Sr3LaNi8 (R3m)

Sr3LaNi8 was modelled from Ca3LaNi8 (R3m) by replacing Ca by Sr.

VASP relaxed the cell in r2SCAN, with PBE PAW potentials (Ni, Sr_sv, La), a 450 eV cutoff, Gaussian smearing of 0.1 eV. A copy was also relaxed with PBEsol (VASP) and the machine-learned potential SevenNet-0.

Computing times, on virtual CPUs of a shared Intel Xeon server
Method | k-points | One run
r2SCAN (VASP) | 8×8×8 | not given
r2SCAN (GPAW) | 8×8×8 | 74 min on 8 CPUs
PBEsol (VASP) | 8×8×8 | not given
SevenNet-0 | n/a | under 1 s on 1 CPU
One run is the wall time to compute the 12-atom cell from scratch, at fixed geometry with those k-points, plus any analysis of its bands, orbitals and charges, which differs between methods.

The properties listed below are for a state with no moment on Ni. The density of states is a broadened average over interpolated bands, and can be 20% or more from the value at the Fermi level itself. The k-mesh alone can make changes of about 3% in the density of states, so its trend here is hardly resolved.

Property | Method and value
Formation energy (eV/atom) | r2SCAN gives −0.004, PBEsol gives −0.070, SevenNet-0 gives −0.080
Volume per atom (Å³) | r2SCAN gives 16.50, PBEsol gives 16.02, SevenNet-0 gives 16.79
Bulk modulus (GPa) | SevenNet-0 gives 88
Density of states within 0.4 eV of E_F (states/eV per atom) | r2SCAN gives 0.73, PBEsol gives 0.75

It has no band gap in r2SCAN, and the states at the Fermi level are mainly Ni d.

At 0 K, SevenNet-0 finds no imaginary vibration in a supercell of 48 atoms.

The crystal is trigonal (R3m). Its primitive cell in extended XYZ format, in Å:
12
Lattice="-2.5979 4.4998 0 2.5979 4.4998 0 2.5979 -1.4999 -8.4693" pbc="T T T"
Sr 0 3 -8.443
Sr 2.598 4.5 -3.126
Sr 0 6 -4.11
Ni 2.598 4.5 -7.866
Ni 0 3 -3.626
Ni 3.908 3.744 -5.786
Ni 1.288 3.744 -5.786
Ni 2.598 6.012 -5.786
Ni 1.283 2.259 -1.478
Ni 1.315 6.759 -1.478
Ni 0 4.481 -1.478
La 2.598 1.5 -7.319